Relaxed structures: Rb2FCl

A uniaxial stress strained Rb2FCl along [100]. Positive strain is tensile. The atoms and the rest of the lattice relaxed, so that the only stress is the imposed one.

Rb2FCl (Pma2), unstable to distortion according to a learned potential, relaxed in PBE (GPAW):
{"group": "Pma2", "cell": {"a": 6.301, "b": 6.451, "c": 6.505}, "sites": [["Cl", "2c", 0.25, 0.7539, 0.2558], ["F", "2c", 0.25, 0.2902, 0.7868], ["Rb", "2c", 0.25, 0.2521, 0.2069], ["Rb", "2c", 0.25, 0.7179, 0.7505]]}

Rb2FCl (Pma2), -0.5% uniaxial strain along [100], relaxed in PBE (GPAW):
{"group": "Pma2", "cell": {"a": 6.269, "b": 6.452, "c": 6.52}, "sites": [["Cl", "2c", 0.25, 0.754, 0.2564], ["F", "2c", 0.25, 0.2902, 0.7872], ["Rb", "2c", 0.25, 0.2522, 0.2059], ["Rb", "2c", 0.25, 0.7182, 0.7505]]}

Rb2FCl (Pma2), -1% uniaxial strain along [100], relaxed in PBE (GPAW):
{"group": "Pma2", "cell": {"a": 6.237, "b": 6.443, "c": 6.539}, "sites": [["Cl", "2c", 0.25, 0.754, 0.2573], ["F", "2c", 0.25, 0.2893, 0.7878], ["Rb", "2c", 0.25, 0.2523, 0.2043], ["Rb", "2c", 0.25, 0.7192, 0.7506]]}

Rb2FCl (Pma2), -1.5% uniaxial strain along [100], relaxed in PBE (GPAW):
{"group": "Pma2", "cell": {"a": 6.206, "b": 6.45, "c": 6.554}, "sites": [["Cl", "2c", 0.25, 0.754, 0.2579], ["F", "2c", 0.25, 0.2898, 0.7881], ["Rb", "2c", 0.25, 0.2523, 0.2036], ["Rb", "2c", 0.25, 0.719, 0.7505]]}

Rb2FCl (Pma2), -1.5% uniaxial strain along [100], other dimensions held, relaxed in PBE (GPAW):
{"group": "Pma2", "cell": {"a": 6.206, "b": 6.449, "c": 6.505}, "sites": [["Cl", "2c", 0.25, 0.7545, 0.2571], ["F", "2c", 0.25, 0.2894, 0.7861], ["Rb", "2c", 0.25, 0.2526, 0.2061], ["Rb", "2c", 0.25, 0.7193, 0.7507]]}
